Relaxed structures: Ba2MgIn3

Biaxial strain was applied to Ba2MgIn3 in the (001) plane. Positive strain is tensile. Indices refer to the conventional cell of the ordered crystal (Cm). The atoms and the rest of the lattice relaxed, so that the only stress is the imposed one.

Ba2MgIn3 (Cm), relaxed in r2SCAN:
{"group": "Cm", "cell": {"a": 12.291, "b": 5.234, "c": 8.632, "beta": 134.39}, "sites": [["Ba", "2a", 0.0006, 0, 0.0008], ["Ba", "2a", 0.4032, 0.5, 0.4008], ["In", "2a", 0.1106, 0.5, 0.4227], ["In", "2a", 0.2883, 0, 0.977], ["In", "2a", 0.2914, 0, 0.6069], ["Mg", "2a", 0.1187, 0.5, 0.7934]]}

Ba2MgIn3 (Cm), relaxed in PBEsol:
{"group": "Cm", "cell": {"a": 12.092, "b": 5.183, "c": 8.493, "beta": 134.58}, "sites": [["Ba", "2a", 0.0017, 0, 0.0015], ["Ba", "2a", 0.4024, 0.5, 0.4], ["In", "2a", 0.1113, 0.5, 0.4229], ["In", "2a", 0.2885, 0, 0.9765], ["In", "2a", 0.2914, 0, 0.6072], ["Mg", "2a", 0.1174, 0.5, 0.7934]]}

Ba2MgIn3 (Cm), relaxed in HISS:
{"group": "Cm", "cell": {"a": 12.287, "b": 5.229, "c": 8.605, "beta": 134.35}, "sites": [["Ba", "2a", 0.4047, 0.5, 0.4026], ["Ba", "2a", 0.499, 0.5, 0.9981], ["In", "2a", 0.1109, 0.5, 0.4221], ["In", "2a", 0.2891, 0, 0.6052], ["In", "2a", 0.2896, 0, 0.9782], ["Mg", "2a", 0.1194, 0.5, 0.7954]]}

Ba2MgIn3 (Cm), relaxed in HSE06:
{"group": "Cm", "cell": {"a": 12.298, "b": 5.245, "c": 8.62, "beta": 134.33}, "sites": [["Ba", "2a", 0.4044, 0.5, 0.4021], ["Ba", "2a", 0.4993, 0.5, 0.9987], ["In", "2a", 0.111, 0.5, 0.4231], ["In", "2a", 0.2888, 0, 0.9771], ["In", "2a", 0.2902, 0, 0.6054], ["Mg", "2a", 0.119, 0.5, 0.7951]]}

Ba2MgIn3 (Cm), -1.5% biaxial strain in the (001) plane, relaxed in r2SCAN:
{"group": "Cm", "cell": {"a": 12.105, "b": 5.157, "c": 8.607, "beta": 133.68}, "sites": [["Ba", "2a", 0.0037, 0, 0.0046], ["Ba", "2a", 0.3999, 0.5, 0.3969], ["In", "2a", 0.1105, 0.5, 0.4232], ["In", "2a", 0.2889, 0, 0.9771], ["In", "2a", 0.2917, 0, 0.6083], ["Mg", "2a", 0.118, 0.5, 0.7915]]}

Ba2MgIn3 (Cm), -1.5% biaxial strain in the (001) plane, relaxed in PBEsol:
{"group": "Cm", "cell": {"a": 11.911, "b": 5.105, "c": 8.473, "beta": 133.85}, "sites": [["Ba", "2a", 0.0049, 0, 0.0054], ["Ba", "2a", 0.399, 0.5, 0.3959], ["In", "2a", 0.1108, 0.5, 0.4232], ["In", "2a", 0.2894, 0, 0.977], ["In", "2a", 0.2916, 0, 0.6084], ["Mg", "2a", 0.1169, 0.5, 0.7918]]}

Ba2MgIn3 (Cm), -1.5% biaxial strain in the (001) plane, relaxed in HISS:
{"group": "Cm", "cell": {"a": 12.099, "b": 5.153, "c": 8.583, "beta": 133.73}, "sites": [["Ba", "2a", 0.0024, 0, 0.0022], ["Ba", "2a", 0.4013, 0.5, 0.3985], ["In", "2a", 0.1109, 0.5, 0.4228], ["In", "2a", 0.2896, 0, 0.6068], ["In", "2a", 0.29, 0, 0.978], ["Mg", "2a", 0.1185, 0.5, 0.7933]]}

Ba2MgIn3 (Cm), -1.5% biaxial strain in the (001) plane, relaxed in HSE06:
{"group": "Cm", "cell": {"a": 12.11, "b": 5.168, "c": 8.597, "beta": 133.68}, "sites": [["Ba", "2a", 0.0025, 0, 0.0026], ["Ba", "2a", 0.4011, 0.5, 0.3981], ["In", "2a", 0.1109, 0.5, 0.4237], ["In", "2a", 0.2893, 0, 0.9769], ["In", "2a", 0.2906, 0, 0.607], ["Mg", "2a", 0.1182, 0.5, 0.7932]]}

Ba2MgIn3 (Cm), -0.75% biaxial strain in the (001) plane, relaxed in r2SCAN:
{"group": "Cm", "cell": {"a": 12.197, "b": 5.196, "c": 8.621, "beta": 134.06}, "sites": [["Ba", "2a", 0.0022, 0, 0.0027], ["Ba", "2a", 0.4015, 0.5, 0.3988], ["In", "2a", 0.1106, 0.5, 0.423], ["In", "2a", 0.2886, 0, 0.977], ["In", "2a", 0.2916, 0, 0.6076], ["Mg", "2a", 0.1183, 0.5, 0.7924]]}

Ba2MgIn3 (Cm), -0.75% biaxial strain in the (001) plane, relaxed in PBEsol:
{"group": "Cm", "cell": {"a": 12.001, "b": 5.144, "c": 8.484, "beta": 134.23}, "sites": [["Ba", "2a", 0.0033, 0, 0.0034], ["Ba", "2a", 0.4007, 0.5, 0.398], ["In", "2a", 0.1111, 0.5, 0.4231], ["In", "2a", 0.2889, 0, 0.9766], ["In", "2a", 0.2916, 0, 0.6078], ["Mg", "2a", 0.1171, 0.5, 0.7926]]}

Ba2MgIn3 (Cm), -0.75% biaxial strain in the (001) plane, relaxed in HISS:
{"group": "Cm", "cell": {"a": 12.191, "b": 5.192, "c": 8.595, "beta": 134.06}, "sites": [["Ba", "2a", 0.0007, 0, 0.0002], ["Ba", "2a", 0.403, 0.5, 0.4006], ["In", "2a", 0.1109, 0.5, 0.4225], ["In", "2a", 0.2894, 0, 0.606], ["In", "2a", 0.2898, 0, 0.978], ["Mg", "2a", 0.1189, 0.5, 0.7944]]}

Ba2MgIn3 (Cm), -0.75% biaxial strain in the (001) plane, relaxed in HSE06:
{"group": "Cm", "cell": {"a": 12.203, "b": 5.207, "c": 8.609, "beta": 134.02}, "sites": [["Ba", "2a", 0.0009, 0, 0.0007], ["Ba", "2a", 0.4028, 0.5, 0.4002], ["In", "2a", 0.111, 0.5, 0.4234], ["In", "2a", 0.289, 0, 0.9769], ["In", "2a", 0.2904, 0, 0.6062], ["Mg", "2a", 0.1186, 0.5, 0.7942]]}

Ba2MgIn3 (Cm), +0.75% biaxial strain in the (001) plane, relaxed in r2SCAN (doubtful: two programs disagree under PBEsol):
{"group": "Cm", "cell": {"a": 12.285, "b": 5.275, "c": 8.651, "beta": 134.32}, "sites": [["Ba", "2a", 0.0006, 0, 0.0006], ["Ba", "2a", 0.0956, 0, 0.5935], ["In", "2a", 0.2086, 0.5, 0.0239], ["In", "2a", 0.2119, 0.5, 0.4007], ["In", "2a", 0.3894, 0, 0.2013], ["Mg", "2a", 0.3812, 0, 0.5562]]}

Ba2MgIn3 (Cm), +0.75% biaxial strain in the (001) plane, relaxed in PBEsol (doubtful: two programs disagree under PBEsol):
{"group": "Cm", "cell": {"a": 12.043, "b": 5.221, "c": 8.505, "beta": 134.26}, "sites": [["Ba", "2a", 0.0962, 0, 0.5942], ["Ba", "2a", 0.4997, 0.5, 0.9992], ["In", "2a", 0.2086, 0.5, 0.0242], ["In", "2a", 0.2118, 0.5, 0.4], ["In", "2a", 0.3885, 0, 0.1999], ["Mg", "2a", 0.3824, 0, 0.5588]]}

Ba2MgIn3 (Cm), +0.75% biaxial strain in the (001) plane, relaxed in HISS:
{"group": "Cm", "cell": {"a": 12.261, "b": 5.27, "c": 8.625, "beta": 134.17}, "sites": [["Ba", "2a", 0.0022, 0, 0.0011], ["Ba", "2a", 0.0942, 0, 0.5922], ["In", "2a", 0.2107, 0.5, 0.3993], ["In", "2a", 0.2109, 0.5, 0.0269], ["In", "2a", 0.389, 0, 0.2001], ["Mg", "2a", 0.3804, 0, 0.5566]]}

Ba2MgIn3 (Cm), +0.75% biaxial strain in the (001) plane, relaxed in HSE06:
{"group": "Cm", "cell": {"a": 12.286, "b": 5.286, "c": 8.638, "beta": 134.21}, "sites": [["Ba", "2a", 0.0019, 0, 0.0011], ["Ba", "2a", 0.0945, 0, 0.5924], ["In", "2a", 0.2099, 0.5, 0.025], ["In", "2a", 0.2114, 0.5, 0.3997], ["In", "2a", 0.389, 0, 0.2009], ["Mg", "2a", 0.3807, 0, 0.5571]]}

Ba2MgIn3 (Cm), +1.5% biaxial strain in the (001) plane, relaxed in r2SCAN (doubtful: two programs disagree under PBEsol):
{"group": "Cm", "cell": {"a": 12.24, "b": 5.314, "c": 8.658, "beta": 133.93}, "sites": [["Ba", "2a", 0.0024, 0, 0.002], ["Ba", "2a", 0.0939, 0, 0.592], ["In", "2a", 0.2088, 0.5, 0.0236], ["In", "2a", 0.2121, 0.5, 0.4013], ["In", "2a", 0.3894, 0, 0.2009], ["Mg", "2a", 0.3808, 0, 0.5564]]}

Ba2MgIn3 (Cm), +1.5% biaxial strain in the (001) plane, relaxed in PBEsol (doubtful: two programs disagree under PBEsol):
{"group": "Cm", "cell": {"a": 11.991, "b": 5.26, "c": 8.518, "beta": 133.91}, "sites": [["Ba", "2a", 0.001, 0, 0.0002], ["Ba", "2a", 0.0949, 0, 0.5931], ["In", "2a", 0.2087, 0.5, 0.0242], ["In", "2a", 0.2121, 0.5, 0.4005], ["In", "2a", 0.3884, 0, 0.1993], ["Mg", "2a", 0.3823, 0, 0.5589]]}

Ba2MgIn3 (Cm), +1.5% biaxial strain in the (001) plane, relaxed in HISS:
{"group": "Cm", "cell": {"a": 12.218, "b": 5.31, "c": 8.639, "beta": 133.83}, "sites": [["Ba", "2a", 0.0035, 0, 0.0023], ["Ba", "2a", 0.0928, 0, 0.5911], ["In", "2a", 0.2109, 0.5, 0.3998], ["In", "2a", 0.211, 0.5, 0.0268], ["In", "2a", 0.3891, 0, 0.1997], ["Mg", "2a", 0.38, 0, 0.5565]]}

Ba2MgIn3 (Cm), +1.5% biaxial strain in the (001) plane, relaxed in HSE06:
{"group": "Cm", "cell": {"a": 12.247, "b": 5.325, "c": 8.647, "beta": 133.83}, "sites": [["Ba", "2a", 0.0037, 0, 0.0026], ["Ba", "2a", 0.0927, 0, 0.5908], ["In", "2a", 0.2102, 0.5, 0.0248], ["In", "2a", 0.2115, 0.5, 0.4002], ["In", "2a", 0.3889, 0, 0.2005], ["Mg", "2a", 0.3803, 0, 0.5572]]}

Ba2MgIn3 (Cm), +1.5% biaxial strain in the (001) plane, other dimensions held, relaxed in r2SCAN (doubtful: two programs disagree under PBEsol):
{"group": "Cm", "cell": {"a": 12.337, "b": 5.314, "c": 8.7, "beta": 134.21}, "sites": [["Ba", "2a", 0.0021, 0, 0.0019], ["Ba", "2a", 0.0942, 0, 0.592], ["In", "2a", 0.2089, 0.5, 0.0239], ["In", "2a", 0.2119, 0.5, 0.4009], ["In", "2a", 0.3894, 0, 0.2013], ["Mg", "2a", 0.3808, 0, 0.5561]]}

Ba2MgIn3 (Cm), +1.5% biaxial strain in the (001) plane, other dimensions held, relaxed in PBEsol (doubtful: two programs disagree under PBEsol):
{"group": "Cm", "cell": {"a": 12.1, "b": 5.26, "c": 8.556, "beta": 134.18}, "sites": [["Ba", "2a", 0.0012, 0, 0.0005], ["Ba", "2a", 0.0947, 0, 0.5927], ["In", "2a", 0.2089, 0.5, 0.0243], ["In", "2a", 0.2118, 0.5, 0.4001], ["In", "2a", 0.3886, 0, 0.1998], ["Mg", "2a", 0.3821, 0, 0.5588]]}

Ba2MgIn3 (Cm), +1.5% biaxial strain in the (001) plane, other dimensions held, relaxed in HISS:
{"group": "Cm", "cell": {"a": 12.308, "b": 5.31, "c": 8.675, "beta": 134.07}, "sites": [["Ba", "2a", 0.0034, 0, 0.0024], ["Ba", "2a", 0.093, 0, 0.591], ["In", "2a", 0.2107, 0.5, 0.3994], ["In", "2a", 0.2111, 0.5, 0.027], ["In", "2a", 0.3891, 0, 0.2001], ["Mg", "2a", 0.38, 0, 0.5563]]}

Ba2MgIn3 (Cm), +1.5% biaxial strain in the (001) plane, other dimensions held, relaxed in HSE06:
{"group": "Cm", "cell": {"a": 12.335, "b": 5.325, "c": 8.688, "beta": 134.11}, "sites": [["Ba", "2a", 0.0031, 0, 0.0023], ["Ba", "2a", 0.0933, 0, 0.5911], ["In", "2a", 0.2101, 0.5, 0.0251], ["In", "2a", 0.2114, 0.5, 0.3998], ["In", "2a", 0.389, 0, 0.201], ["Mg", "2a", 0.3804, 0, 0.5568]]}
